Relaxed structures: RhGa

In RhGa, every Ga atom was replaced by Ti, Mn, Fe or Hf. Each began in the structure of RhGa, and the atoms and the lattice relaxed within its symmetry.

RhGa (Pm-3m), relaxed in LDA (VASP):
{"group": "Pm-3m", "cell": {"a": 2.974}, "sites": [["Ga", "1b", 0.5, 0.5, 0.5], ["Rh", "1a", 0, 0, 0]]}

RhGa (Pm-3m), relaxed in TM (VASP):
{"group": "Pm-3m", "cell": {"a": 3.001}, "sites": [["Ga", "1b", 0.5, 0.5, 0.5], ["Rh", "1a", 0, 0, 0]]}

RhGa (Pm-3m), relaxed in optB88-vdW (SIESTA):
{"group": "Pm-3m", "cell": {"a": 3.056}, "sites": [["Ga", "1b", 0.5, 0.5, 0.5], ["Rh", "1a", 0, 0, 0]]}

RhTi (Pm-3m), unstable to distortion according to a learned potential, relaxed in r2SCAN (VASP):
{"group": "Pm-3m", "cell": {"a": 3.095}, "sites": [["Rh", "1a", 0, 0, 0], ["Ti", "1b", 0.5, 0.5, 0.5]]}

RhTi (Pm-3m), unstable to distortion according to a learned potential, relaxed in LDA (VASP):
{"group": "Pm-3m", "cell": {"a": 3.046}, "sites": [["Rh", "1a", 0, 0, 0], ["Ti", "1b", 0.5, 0.5, 0.5]]}

RhTi (Pm-3m), unstable to distortion according to a learned potential, relaxed in rSCAN (VASP):
{"group": "Pm-3m", "cell": {"a": 3.092}, "sites": [["Rh", "1a", 0, 0, 0], ["Ti", "1b", 0.5, 0.5, 0.5]]}

RhTi (Pm-3m), unstable to distortion according to a learned potential, relaxed in TM (VASP):
{"group": "Pm-3m", "cell": {"a": 3.089}, "sites": [["Rh", "1a", 0, 0, 0], ["Ti", "1b", 0.5, 0.5, 0.5]]}

RhMn (Pm-3m), spin-polarized, relaxed in rSCAN (VASP):
{"group": "Pm-3m", "cell": {"a": 3.023}, "sites": [["Mn", "1b", 0.5, 0.5, 0.5], ["Rh", "1a", 0, 0, 0]]}

RhMn (Pm-3m), spin-polarized, relaxed in TM (VASP):
{"group": "Pm-3m", "cell": {"a": 3.001}, "sites": [["Mn", "1b", 0.5, 0.5, 0.5], ["Rh", "1a", 0, 0, 0]]}

RhFe (Pm-3m), spin-polarized, relaxed in r2SCAN (VASP):
{"group": "Pm-3m", "cell": {"a": 2.992}, "sites": [["Fe", "1b", 0.5, 0.5, 0.5], ["Rh", "1a", 0, 0, 0]]}

RhFe (Pm-3m), spin-polarized, relaxed in LDA (VASP):
{"group": "Pm-3m", "cell": {"a": 2.932}, "sites": [["Fe", "1b", 0.5, 0.5, 0.5], ["Rh", "1a", 0, 0, 0]]}

RhFe (Pm-3m), spin-polarized, relaxed in rSCAN (VASP):
{"group": "Pm-3m", "cell": {"a": 2.989}, "sites": [["Fe", "1b", 0.5, 0.5, 0.5], ["Rh", "1a", 0, 0, 0]]}

RhFe (Pm-3m), spin-polarized, relaxed in TM (VASP):
{"group": "Pm-3m", "cell": {"a": 2.978}, "sites": [["Fe", "1b", 0.5, 0.5, 0.5], ["Rh", "1a", 0, 0, 0]]}

RhHf (Pm-3m), unstable to distortion according to a learned potential, relaxed in r2SCAN (VASP):
{"group": "Pm-3m", "cell": {"a": 3.248}, "sites": [["Hf", "1b", 0.5, 0.5, 0.5], ["Rh", "1a", 0, 0, 0]]}

RhHf (Pm-3m), unstable to distortion according to a learned potential, relaxed in rSCAN (VASP):
{"group": "Pm-3m", "cell": {"a": 3.245}, "sites": [["Hf", "1b", 0.5, 0.5, 0.5], ["Rh", "1a", 0, 0, 0]]}

RhHf (Pm-3m), unstable to distortion according to a learned potential, relaxed in TM (VASP):
{"group": "Pm-3m", "cell": {"a": 3.237}, "sites": [["Hf", "1b", 0.5, 0.5, 0.5], ["Rh", "1a", 0, 0, 0]]}

RhHf (Pm-3m), unstable to distortion according to a learned potential, relaxed in optB88-vdW (SIESTA):
{"group": "Pm-3m", "cell": {"a": 3.269}, "sites": [["Hf", "1b", 0.5, 0.5, 0.5], ["Rh", "1a", 0, 0, 0]]}

RhFe (Pm-3m), held on the lattice of RhGa, spin-polarized, relaxed in r2SCAN (VASP):
{"group": "Pm-3m", "cell": {"a": 3.006}, "sites": [["Fe", "1b", 0.5, 0.5, 0.5], ["Rh", "1a", 0, 0, 0]]}

RhFe (Pm-3m), held on the lattice of RhGa, spin-polarized, relaxed in PBEsol (GPAW):
{"group": "Pm-3m", "cell": {"a": 3.004}, "sites": [["Fe", "1b", 0.5, 0.5, 0.5], ["Rh", "1a", 0, 0, 0]]}

RhFe (Pm-3m), held on the lattice of RhGa, spin-polarized, relaxed in LDA (VASP):
{"group": "Pm-3m", "cell": {"a": 2.974}, "sites": [["Fe", "1b", 0.5, 0.5, 0.5], ["Rh", "1a", 0, 0, 0]]}

RhFe (Pm-3m), held on the lattice of RhGa, spin-polarized, relaxed in rSCAN (VASP):
{"group": "Pm-3m", "cell": {"a": 3.003}, "sites": [["Fe", "1b", 0.5, 0.5, 0.5], ["Rh", "1a", 0, 0, 0]]}

RhFe (Pm-3m), held on the lattice of RhGa, spin-polarized, relaxed in TM (VASP):
{"group": "Pm-3m", "cell": {"a": 3.001}, "sites": [["Fe", "1b", 0.5, 0.5, 0.5], ["Rh", "1a", 0, 0, 0]]}
